Relaxed structures: AgAlO2

In AgAlO2, one Ag atom in 8 was replaced by Ca, Co or In. All runs used one cell of 32 atoms, in which the atoms and the lattice relaxed.

Ca substituting for Ag in AgAlO2 (Pna21), 1 in 8, relaxed in r2SCAN:
32
Lattice="-5.4289 -0.0068 -5.3947 5.4333 -0.0028 -5.3991 5.4285 -7.0295 -0.0082" pbc="T T T"
O 6.139 -5.79 -8.606
O 3.439 -4.817 -8.43
Al 2.385 -6.173 -8.055
Al 5.122 -4.413 -8.097
Ag 2.438 -2.63 -8.111
Ag -0.307 -0.946 -8.062
O 8.018 -6.534 -6.387
O 5.329 -3.998 -6.404
O 2.485 -6.533 -6.317
O -0.199 -4.053 -6.321
O 2.022 -2.293 -5.761
O -0.671 -1.239 -5.746
O 4.754 -1.186 -5.672
Ca 0.356 -6.147 -5.531
Ag 3.166 -4.375 -5.381
Ag 8.302 -4.375 -5.358
Al 0.334 -2.648 -5.397
Al 5.761 -2.63 -5.384
Al -2.345 -0.881 -5.373
Al 3.016 -0.896 -5.382
Ag 5.768 -6.106 -5.298
O 0.172 -3.06 -3.703
O 5.614 -3.061 -3.684
O -2.559 -0.473 -3.683
O 2.848 -0.474 -3.681
O 3.395 -4.745 -3.032
O 6.079 -5.825 -2.802
Ag -0.355 -1.002 -2.752
Al 2.378 -6.145 -2.696
Al 5.072 -4.371 -2.666
Ag 2.402 -2.594 -2.686
O 1.999 -2.208 -0.34

Ca substituting for Ag in AgAlO2 (Pna21), 1 in 8, relaxed in PBEsol:
32
Lattice="-5.4125 -0.0114 -5.4093 5.4109 -0.0021 -5.4075 5.4057 -6.9578 -0.0077" pbc="T T T"
O 6.07 -5.762 -8.641
O 3.38 -4.729 -8.46
Al 2.348 -6.111 -8.083
Al 5.076 -4.366 -8.116
Ag 2.412 -2.568 -8.121
Ag -0.327 -0.958 -8.08
O 7.965 -6.464 -6.396
O 5.305 -3.988 -6.411
O 2.461 -6.451 -6.332
O -0.239 -4.021 -6.327
O 2.052 -2.329 -5.788
O -0.619 -1.179 -5.777
O 4.761 -1.164 -5.705
Ca 0.352 -6.082 -5.543
Ag 3.194 -4.382 -5.373
Al 0.347 -2.621 -5.416
Al 5.762 -2.614 -5.399
Al -2.308 -0.867 -5.396
Al 3.015 -0.904 -5.403
Ag 5.766 -6.022 -5.261
Ag 8.264 -4.363 -5.349
O 0.184 -3.015 -3.709
O 5.609 -3.01 -3.682
O -2.537 -0.475 -3.697
O 2.853 -0.478 -3.695
O 3.33 -4.656 -3.047
O 6.012 -5.791 -2.799
Al 2.338 -6.084 -2.704
Al 5.02 -4.314 -2.669
Ag 2.373 -2.527 -2.677
Ag -0.377 -1.02 -2.73
O 2.035 -2.212 -0.356

Ca substituting for Ag in AgAlO2 (Pna21), 1 in 8, relaxed in HSE06:
32
Lattice="-5.4598 -0.0098 -5.3881 5.4731 -0.0016 -5.4015 5.4612 -7.0431 -0.0139" pbc="T T T"
O 6.209 -5.787 -8.609
O 3.491 -4.849 -8.431
Al 2.414 -6.189 -8.054
Al 5.17 -4.424 -8.097
Ag 2.447 -2.661 -8.103
Ag -0.325 -0.921 -8.06
O 8.081 -6.542 -6.392
O 5.363 -4.004 -6.4
O 2.498 -6.55 -6.313
O -0.178 -4.069 -6.32
O 2.016 -2.273 -5.759
O -0.703 -1.267 -5.751
O 4.778 -1.188 -5.665
Ca 0.371 -6.167 -5.533
Ag 3.192 -4.361 -5.389
Ag 8.386 -4.366 -5.363
Al 0.331 -2.653 -5.394
Al 5.793 -2.632 -5.382
Al -2.372 -0.891 -5.367
Al 3.035 -0.892 -5.378
Ag 5.827 -6.144 -5.321
O 0.164 -3.066 -3.7
O 5.65 -3.055 -3.678
O -2.578 -0.481 -3.676
O 2.87 -0.482 -3.674
O 3.445 -4.767 -3.038
O 6.143 -5.824 -2.82
Ag -0.378 -0.991 -2.754
Al 2.41 -6.155 -2.7
Al 5.121 -4.383 -2.674
Ag 2.389 -2.624 -2.693
O 1.99 -2.207 -0.339

Co substituting for Ag in AgAlO2 (Pna21), 1 in 8, spin-polarized, relaxed in r2SCAN:
32
Lattice="-5.3836 -0.0372 -5.3424 5.4456 0.0607 -5.4033 5.352 -6.8489 -0.0157" pbc="T T T"
O 6.12 -5.563 -8.748
O 3.384 -4.657 -8.314
Al 5.074 -4.235 -8.108
Al 2.316 -6.017 -8.009
Ag 2.397 -2.479 -8.042
Ag -0.205 -0.79 -8.019
O 7.825 -6.334 -6.4
O 5.283 -3.787 -6.42
O 2.244 -6.418 -6.258
O -0.004 -4.155 -6.248
O -0.71 -1.32 -5.818
O 2.083 -2.209 -5.684
O 4.86 -0.905 -5.616
Co 0.432 -5.974 -5.398
Ag 5.614 -5.969 -5.425
Al 0.39 -2.632 -5.378
Ag 3.169 -4.32 -5.34
Ag 8.396 -4.302 -5.35
Al 5.748 -2.468 -5.347
Al -2.348 -0.914 -5.335
Al 3.073 -0.777 -5.349
O 0.099 -2.94 -3.69
O 5.506 -2.902 -3.657
O -2.446 -0.48 -3.648
O 2.911 -0.453 -3.633
O 6.035 -5.652 -3.101
O 3.345 -4.587 -2.943
Al 2.321 -5.992 -2.708
Al 5.047 -4.273 -2.669
Ag 2.32 -2.489 -2.643
Ag -0.28 -0.919 -2.648
O 2.001 -2.259 -0.259

Co substituting for Ag in AgAlO2 (Pna21), 1 in 8, spin-polarized, relaxed in PBEsol:
32
Lattice="-5.3408 -0.0329 -5.3451 5.418 0.0776 -5.422 5.3086 -6.7793 -0.0099" pbc="T T T"
O 6.038 -5.516 -8.776
O 3.302 -4.54 -8.344
Al 5.013 -4.171 -8.131
Al 2.277 -5.942 -8.02
Ag 2.36 -2.38 -8.027
Ag -0.186 -0.774 -8.015
O 7.772 -6.242 -6.409
O 5.235 -3.765 -6.427
O 2.216 -6.334 -6.263
O -0.007 -4.098 -6.267
O -0.652 -1.255 -5.825
O 2.126 -2.212 -5.694
O 4.875 -0.878 -5.641
Co 0.401 -5.886 -5.401
Ag 5.586 -5.877 -5.448
Al 0.421 -2.594 -5.381
Al 5.749 -2.448 -5.366
Al 3.091 -0.754 -5.364
Ag 3.148 -4.319 -5.332
Ag 8.432 -4.291 -5.349
Al -2.31 -0.895 -5.347
O 0.109 -2.89 -3.684
O 5.495 -2.851 -3.665
O -2.409 -0.484 -3.645
O 2.929 -0.445 -3.638
O 5.943 -5.626 -3.137
O 3.269 -4.491 -2.963
Al 2.274 -5.927 -2.711
Al 4.987 -4.219 -2.687
Ag 2.276 -2.405 -2.626
Ag -0.294 -0.925 -2.594
O 2.043 -2.292 -0.273

In substituting for Ag in AgAlO2 (Pna21), 1 in 8, relaxed in r2SCAN:
32
Lattice="-5.427 -0.022 -5.4981 5.3519 0.0205 -5.4242 5.362 -6.9995 0.0361" pbc="T T T"
O 5.969 -5.788 -8.413
O 3.26 -4.732 -8.421
Al 2.26 -6.154 -8.155
Ag -0.348 -0.966 -8.155
Al 4.96 -4.365 -8.122
Ag 2.298 -2.554 -8.142
O -0.239 -3.848 -6.55
O 2.349 -6.586 -6.426
O 7.861 -6.544 -6.396
O 5.174 -3.965 -6.427
O 2.003 -2.295 -5.751
O -0.679 -1.156 -5.772
O 4.698 -1.231 -5.807
Al -2.386 -0.907 -5.452
In 0.236 -6.066 -5.445
Ag 5.679 -6.019 -5.371
Ag 2.991 -4.45 -5.418
Al 0.295 -2.594 -5.45
Al 5.713 -2.631 -5.435
Al 3 -0.886 -5.417
Ag 8.428 -4.436 -5.349
O 0.088 -3.063 -3.758
O -2.6 -0.487 -3.757
O 5.513 -3.005 -3.739
O 2.841 -0.471 -3.708
O 5.991 -5.766 -2.983
O 3.306 -4.729 -3.047
Al 2.32 -6.145 -2.666
Al 4.993 -4.327 -2.721
Ag 2.333 -2.558 -2.709
Ag -0.349 -0.959 -2.749
O 2.065 -2.312 -0.323

In substituting for Ag in AgAlO2 (Pna21), 1 in 8, relaxed in PBEsol:
32
Lattice="-5.3904 -0.0208 -5.5154 5.3233 0.0215 -5.4487 5.3295 -6.9217 0.034" pbc="T T T"
O 5.884 -5.759 -8.47
O 3.194 -4.638 -8.476
Al 2.222 -6.088 -8.198
Al 4.904 -4.307 -8.161
Ag 2.279 -2.473 -8.155
Ag -0.359 -0.992 -8.161
O -0.239 -3.84 -6.565
O 2.318 -6.507 -6.456
O 5.121 -3.924 -6.455
O 7.806 -6.454 -6.429
O 2.046 -2.312 -5.795
O 4.728 -1.159 -5.832
O -0.623 -1.112 -5.811
Al 0.328 -2.571 -5.48
Al 5.707 -2.602 -5.461
Al -2.338 -0.897 -5.482
In 0.259 -5.97 -5.441
Ag 5.677 -5.909 -5.366
Ag 3.002 -4.451 -5.415
Al 3.006 -0.873 -5.449
Ag 8.406 -4.418 -5.348
O 0.111 -3.02 -3.778
O 5.497 -2.958 -3.754
O -2.569 -0.484 -3.78
O 2.842 -0.473 -3.732
O 3.232 -4.63 -3.07
O 5.901 -5.745 -3.01
Al 2.28 -6.075 -2.684
Al 4.936 -4.276 -2.741
Ag 2.302 -2.477 -2.692
Ag -0.365 -0.994 -2.738
O 2.099 -2.328 -0.335

In substituting for Ag in AgAlO2 (Pna21), 1 in 8, relaxed in HISS:
32
Lattice="-5.5124 -0.0609 -5.3485 5.4783 0.0424 -5.3181 5.428 -6.9779 0.0038" pbc="T T T"
O 6.236 -5.637 -8.393
O 3.445 -4.773 -8.266
Ag -0.31 -0.83 -8.068
Al 2.367 -6.134 -7.978
Ag 2.376 -2.604 -7.974
Al 5.124 -4.341 -7.943
O 7.963 -6.483 -6.258
O -0.197 -3.989 -6.288
O 2.409 -6.486 -6.238
O 5.371 -4.087 -6.233
O 4.579 -1.491 -5.782
O -0.812 -1.262 -5.735
O 1.906 -2.233 -5.618
In 0.216 -6.139 -5.357
Ag 3.078 -4.302 -5.352
Ag 5.719 -6.2 -5.304
Ag 8.52 -4.352 -5.302
Al 5.782 -2.656 -5.314
Al 0.232 -2.604 -5.3
Al -2.479 -0.92 -5.319
Al 3.009 -0.9 -5.304
O 0.046 -2.981 -3.597
O 5.654 -2.945 -3.594
O -2.583 -0.523 -3.619
O 2.92 -0.489 -3.588
O 6.205 -5.68 -2.992
O 3.472 -4.743 -2.986
Al 5.146 -4.315 -2.651
Ag 2.36 -2.621 -2.685
Al 2.41 -6.111 -2.638
Ag -0.323 -0.821 -2.613
O 1.975 -2.227 -0.334

In substituting for Ag in AgAlO2 (Pna21), 1 in 8, relaxed in HSE06:
32
Lattice="-5.5112 -0.0431 -5.4273 5.4567 0.0349 -5.3757 5.4331 -7.0094 0.0209" pbc="T T T"
O 6.175 -5.709 -8.424
O 3.401 -4.779 -8.351
Al 2.341 -6.16 -8.069
Ag 2.352 -2.603 -8.069
Ag -0.326 -0.862 -8.133
Al 5.091 -4.363 -8.036
O -0.217 -3.947 -6.41
O 2.398 -6.544 -6.328
O 7.969 -6.526 -6.326
O 5.315 -4.051 -6.324
O 4.651 -1.378 -5.802
O -0.777 -1.229 -5.772
O 1.944 -2.259 -5.689
In 0.204 -6.143 -5.416
Ag 3.052 -4.368 -5.394
Al 5.779 -2.653 -5.374
Al 0.252 -2.606 -5.375
Al -2.464 -0.917 -5.389
Al 3.014 -0.896 -5.363
Ag 5.733 -6.156 -5.348
Ag 8.537 -4.391 -5.332
O 0.061 -3.02 -3.671
O 5.626 -2.973 -3.657
O -2.603 -0.515 -3.683
O 2.899 -0.487 -3.644
O 6.168 -5.723 -2.996
O 3.439 -4.763 -3.021
Al 2.395 -6.146 -2.654
Al 5.119 -4.332 -2.683
Ag 2.362 -2.617 -2.703
Ag -0.332 -0.86 -2.683
O 2.011 -2.262 -0.33
